Relaxed structures: BaSrF4

In BaSrF4, every Ba atom was replaced by Ca or Pb. Each began in the structure of BaSrF4, and the atoms and the lattice relaxed within its symmetry.

BaSrF4 (R-3m), relaxed in PBEsol (VASP):
{"group": "R-3m", "cell": {"a": 4.213, "c": 20.602}, "sites": [["Ba", "3a", 0, 0, 0], ["F", "6c", 0, 0, 0.1292], ["F", "6c", 0, 0, 0.3796], ["Sr", "3b", 0, 0, 0.5]]}

BaSrF4 (R-3m), relaxed in PW91 (GPAW):
{"group": "R-3m", "cell": {"a": 4.286, "c": 20.954}, "sites": [["Ba", "3a", 0, 0, 0], ["F", "6c", 0, 0, 0.1295], ["F", "6c", 0, 0, 0.38], ["Sr", "3b", 0, 0, 0.5]]}

BaSrF4 (R-3m), relaxed in optB88-vdW (SIESTA):
{"group": "R-3m", "cell": {"a": 4.234, "c": 20.715}, "sites": [["Ba", "3a", 0, 0, 0], ["F", "6c", 0, 0, 0.1297], ["F", "6c", 0, 0, 0.3801], ["Sr", "3b", 0, 0, 0.5]]}

CaSrF4 (R-3m), relaxed in PW91 (GPAW):
{"group": "R-3m", "cell": {"a": 4.022, "c": 19.606}, "sites": [["Ca", "3a", 0, 0, 0], ["F", "6c", 0, 0, 0.1208], ["F", "6c", 0, 0, 0.371], ["Sr", "3b", 0, 0, 0.5]]}

CaSrF4 (R-3m), relaxed in optB88-vdW (SIESTA):
{"group": "R-3m", "cell": {"a": 3.986, "c": 19.448}, "sites": [["Ca", "3a", 0, 0, 0], ["F", "6c", 0, 0, 0.1207], ["F", "6c", 0, 0, 0.3708], ["Sr", "3b", 0, 0, 0.5]]}

PbSrF4 (R-3m), relaxed in PW91 (GPAW):
{"group": "R-3m", "cell": {"a": 4.184, "c": 20.458}, "sites": [["F", "6c", 0, 0, 0.1266], ["F", "6c", 0, 0, 0.3766], ["Pb", "3a", 0, 0, 0], ["Sr", "3b", 0, 0, 0.5]]}

PbSrF4 (R-3m), relaxed in optB88-vdW (SIESTA):
{"group": "R-3m", "cell": {"a": 4.147, "c": 20.255}, "sites": [["F", "6c", 0, 0, 0.1271], ["F", "6c", 0, 0, 0.3769], ["Pb", "3a", 0, 0, 0], ["Sr", "3b", 0, 0, 0.5]]}

PbSrF4 (R-3m), held on the lattice of BaSrF4, relaxed in PBEsol (VASP):
{"group": "R-3m", "cell": {"a": 4.213, "c": 20.602}, "sites": [["F", "6c", 0, 0, 0.1264], ["F", "6c", 0, 0, 0.3763], ["Pb", "3a", 0, 0, 0], ["Sr", "3b", 0, 0, 0.5]]}

PbSrF4 (R-3m), held on the lattice of BaSrF4, relaxed in PW91 (GPAW):
{"group": "R-3m", "cell": {"a": 4.286, "c": 20.953}, "sites": [["F", "6c", 0, 0, 0.1264], ["F", "6c", 0, 0, 0.3763], ["Pb", "3a", 0, 0, 0], ["Sr", "3b", 0, 0, 0.5]]}

PbSrF4 (R-3m), held on the lattice of BaSrF4, relaxed in optB88-vdW (SIESTA):
{"group": "R-3m", "cell": {"a": 4.234, "c": 20.715}, "sites": [["F", "6c", 0, 0, 0.1269], ["F", "6c", 0, 0, 0.3768], ["Pb", "3a", 0, 0, 0], ["Sr", "3b", 0, 0, 0.5]]}
